Crystal record: Ba2SbBr (P4/mmm)

This crystal was derived from Sr2SbBr (P4/mmm) by replacing Sr by Ba.

Method
We optimised the atoms and lattice with plane-wave r2SCAN in VASP, keeping the symmetry. We then ran LDA (Quantum ESPRESSO) on the result. For comparison we relaxed it with PBEsol (VASP) and the machine-learned potential MACE-MPA-0.

Computing times, on virtual CPUs of a shared Intel Xeon server
Method | k-points | One run
r2SCAN (VASP) | 8×8×6 | not given
r2SCAN (GPAW) | 8×8×6 | 2.2 min on 8 CPUs
PBEsol (VASP) | 8×8×6 | not given
LDA (Quantum ESPRESSO) | 8×8×6 | not given
r2SCAN+rVV10 (VASP) | 8×8×6 | not given
HSE06 (VASP) | 8×8×6 | not given
MACE-MPA-0 | n/a | under 1 s on 1 CPU
One run is the wall time to compute the 4-atom cell from scratch, at fixed geometry with those k-points, plus any analysis of its bands, orbitals and charges, which differs between methods. HSE06 (VASP) takes its exact exchange from every second k-point along each axis.

The formation energy's elemental references include the Br2 molecule. The density of states is a broadened average over interpolated bands, and can be 20% or more from the value at the Fermi level itself.

Properties
Property | r2SCAN | PBEsol | MACE-MPA-0 | LDA
Formation energy (eV/atom) | −1.804 | −1.551 | −1.541 | n/a
Volume per atom (Å³) | 41.95 | 39.68 | 42.60 | n/a
Bulk modulus (GPa) | n/a | 28 | 25 | n/a
Density of states at E_F (states/eV per atom) | 0.05 | 0.14 | n/a | 0.14
Shear modulus (GPa) | n/a | 16 | 16 | n/a
Debye temperature from elasticity (K) | n/a | 174 | 173 | n/a
Highest phonon at Γ (cm⁻¹) | 109 | 113 | 111 | n/a

It has no band gap in r2SCAN, and the states at the Fermi level are mainly Sb p and Ba d.

Stability
At 0 K, r2SCAN finds no imaginary vibration at the zone centre.

Structure
The crystal is tetragonal, P4/mmm (No. 123), with a = 4.959 Å, c = 6.823 Å. Its sites are Br 1c (1/2, 1/2, 0); Ba 1a (0, 0, 0), 1d (1/2, 1/2, 1/2); Sb 1b (0, 0, 1/2).